Crystal record: Ag2CuNTe4 (P-42c)

This crystal was derived from Ag2CuPTe4 (I-4) by replacing P by N, then rearranging the Cu and Ag atoms into a pattern of space group P-42c.

How was it computed?
We optimised the atoms and lattice with plane-wave r2SCAN in our DFT code, keeping the symmetry. We then ran the hybrid HSE06 (our DFT code) on the result. For comparison we relaxed it with PBEsol (our DFT code) and the machine-learned potential MACE-MPA-0.

Computing times, on virtual CPUs of a shared AMD EPYC server
Method | k-points | One run
r2SCAN (our DFT code) | 5×5×3 | 1.7 min on 1 CPU
r2SCAN (VASP) | 5×5×3 | not given
PBEsol (our DFT code) | 5×5×3 | 65 s on 1 CPU
OFR2 (VASP) | 5×5×3 | not given
HSE06 (our DFT code) | 5×5×3 | 66 s on 8 CPUs
HSEsol (our DFT code) | 5×5×3 | 69 s on 8 CPUs
MACE-MPA-0 | n/a | under 1 s on 1 CPU
One run is the wall time to compute the 16-atom cell from scratch, at fixed geometry with those k-points, plus any analysis of its bands, orbitals and charges, which differs between methods.

HSE06 tends to make a metal's bands too wide and its moments too large, so a GGA is often nearer to measurement. The density of states is a broadened average over interpolated bands, and can be 20% or more from the value at the Fermi level itself.

What does the calculation predict?
Formation energy (eV/atom): r2SCAN gives 0.319, PBEsol gives 0.328, MACE-MPA-0 gives 0.262
Volume per atom (Å³): r2SCAN gives 25.41, PBEsol gives 24.52, MACE-MPA-0 gives 26.43
Density of states within 0.4 eV of E_F (states/eV per atom): r2SCAN gives 0.46, HSE06 gives 0.25, PBEsol gives 0.48

It has no band gap in r2SCAN. It has none in HSE06 or HSEsol either.

What is known of its stability?
At 0 K, MACE-MPA-0 finds a vibration that is very soft or unstable. In r2SCAN another ordering, of space group I-4, lies 8 meV/atom lower.

Where are the atoms?
Tetragonal, P-42c (No. 112), with a = 6.305 Å, c = 10.226 Å
N 2d (0, 1/2, 1/4)
Cu 2e (0, 0, 0)
Ag 2f (1/2, 1/2, 0), 2b (1/2, 0, 1/4)
Te 8n (0.199, 0.279, 0.1294)